Relaxed structures: WRuIr2O8

One point defect at a time was put into WRuIr2O8: Ir vacancy; W-on-Ir antisite; C interstitial. The perfect cell has 24 atoms. Its lattice was held, and the atoms relaxed.

A neutral W-on-Ir antisite in WRuIr2O8 (Cmmm), 24-atom cell, relaxed in PBE (VASP):
24
Lattice="0 6.5024 0 -6.6415 0 0 3.3207 -3.2512 6.1892" pbc="T T T"
O -3.321 1.321 0.089
O -3.321 5.181 0.089
W -3.321 0 1.448
Ir 0 3.251 1.531
O -5.327 0 1.649
O -1.315 0 1.649
O -4.605 3.251 1.612
O -2.037 3.251 1.612
O -3.321 -1.262 3.019
O -3.321 1.262 3.019
O 0 1.954 3.1
W -3.321 3.251 3.096
O 0 4.548 3.1
W 0 0 3.215
O -2.017 3.251 4.545
O 2.017 3.251 4.545
Ir -3.321 0 4.646
O -1.357 0 4.565
O 1.357 0 4.565
Ir 0 3.251 4.677
Ru 0 0 6.14
O -3.321 -1.289 6.187
O -3.321 1.289 6.187
Ru -3.321 3.251 6.173

A neutral C interstitial in WRuIr2O8 (Cmmm), 24-atom cell, relaxed in PBE (VASP):
25
Lattice="0 6.5024 0 -6.6415 0 0 3.3207 -3.2512 6.1892" pbc="T T T"
O -6.567 1.883 0.048
Ru -3.295 3.183 0.023
O -3.532 1.253 0.094
O -0.031 4.454 0.065
O -3.412 5.125 0.119
Ru -0.177 6.413 0.108
O -1.828 3.123 1.494
Ir -3.342 -0.031 1.62
O -4.539 3.204 1.614
Ir 0.126 3.176 1.59
O -1.372 0.037 1.692
O -5.276 -0.123 1.854
W -3.074 3.207 2.883
O -3.002 -1.306 3.093
W -0.016 -0.087 3.098
O -3.291 1.281 3.155
O -0.013 1.891 3.182
O -0.207 4.469 3.164
O 2.004 3.761 3.893
O 1.291 -0.102 4.599
O -1.263 -0.01 4.644
O -2.362 3.138 4.617
Ir -3.287 -0.065 4.701
Ir -0.222 3.15 4.798
C 1.698 3.298 5.024
